Si4GeSn3 (P2)

The starting structure is that of GeSi7 (P-43m), with 3/7 of the Si replaced by Sn in one ordered arrangement.

Method
Structure relaxed by PBEsol in the program VASP. Relaxed separately: the machine-learned potential PET-MAD-S 1.6.

Computing times, on virtual CPUs of a shared server
Method | k-points | One run
PBEsol (VASP) | 6×6×6 | 3.2 min on 2 CPUs
PET-MAD-S 1.6 | n/a | under 1 s on 1 CPU
One run is the wall time to compute the 8-atom cell from scratch, at fixed geometry with those k-points, plus any analysis of its bands, orbitals and charges, which differs between methods.

The density of states is a broadened average over interpolated bands, and can be 20% or more from the value at the Fermi level itself.

Structure
The crystal is monoclinic, P2 (No. 3), with a = 5.848 Å, b = 5.902 Å, c = 5.861 Å, β = 90.4°. Its sites are Si 1d (1/2, 0.024, 1/2), 1b (0, 0.475, 1/2), 2e (0.241, 0.243, 0.264); Ge 1a (0, 0.022, 0); Sn 2e (0.243, 0.759, 0.737), 1c (1/2, 0.475, 0).

Properties
Property | Method and value
Formation energy (eV/atom) | PBEsol gives 0.127, PET-MAD-S 1.6 gives 0.139
Bulk modulus (GPa) | PBEsol gives 65, PET-MAD-S 1.6 gives 62
Density of states within 0.4 eV of E_F (states/eV per atom) | PBEsol gives 0.08
Shear modulus (GPa) | PBEsol gives 38, PET-MAD-S 1.6 gives 35

Stability
At 0 K, PBEsol finds no imaginary vibration at the zone centre. In PBEsol it is unstable against its elements.